Orthorhombic CdPbBiSb from first principles

CdPbBiSb was built from CdSnAsSb (I212121) by replacing Sn by Pb, then replacing As by Bi.

How was it computed?
VASP relaxed the cell in r2SCAN, with PBE PAW potentials (Cd, Sb, Pb_d, Bi_d), a 450 eV cutoff, Gaussian smearing of 0.1 eV. That geometry also served for the hybrid HSE06 (VASP). A copy was also relaxed with PBEsol (VASP) and the machine-learned potential PET-OMat-S.

Computing times, on virtual CPUs of a shared Intel Xeon server
Method | k-points | One run
r2SCAN (VASP) | 8×8×8 | not given
r2SCAN (GPAW) | 8×8×8 | 16 min on 8 CPUs
PBEsol (VASP) | 8×8×8 | not given
OFR2 (VASP) | 8×8×8 | not given
HSE06 (VASP) | 6×6×6 | not given
PET-OMat-S | n/a | under 1 s on 1 CPU
One run is the wall time to compute the 8-atom cell from scratch, at fixed geometry with those k-points, plus any analysis of its bands, orbitals and charges, which differs between methods. HSE06 (VASP) takes its exact exchange from every second k-point along each axis.

HSE06 tends to make a metal's bands too wide and its moments too large, so a GGA is often nearer to measurement. The density of states is a broadened average over interpolated bands, and can be 20% or more from the value at the Fermi level itself.

Where are the atoms?
{"space_group": "I212121 (No. 24)", "abc_angstrom": [6.633, 6.789, 13.539], "angles": [90, 90, 90], "sites": [["Bi", "4a", 0.2206, 0, 0.25], ["Cd", "4c", 0, 0.25, 0.1116], ["Pb", "4c", 0, 0.25, 0.6286], ["Sb", "4b", 0.25, 0.5002, 0]]}

What does the calculation predict?
Formation energy (eV/atom): r2SCAN gives 0.039, PBEsol gives 0.153, PET-OMat-S gives 0.105
Volume per atom (Å³): r2SCAN gives 38.10, PBEsol gives 37.22, PET-OMat-S gives 39.67
Bulk modulus (GPa): PET-OMat-S gives 30
Density of states at E_F (states/eV per atom): r2SCAN gives 0.12, HSE06 gives 0.05, PBEsol gives 0.17

It has no band gap in r2SCAN, and the states at the Fermi level are mainly Bi p and Sb p. It has none in HSE06 either.

What is known of its stability?
At 0 K, PET-OMat-S finds no imaginary vibration in a supercell of 64 atoms. In r2SCAN it is unstable against its elements.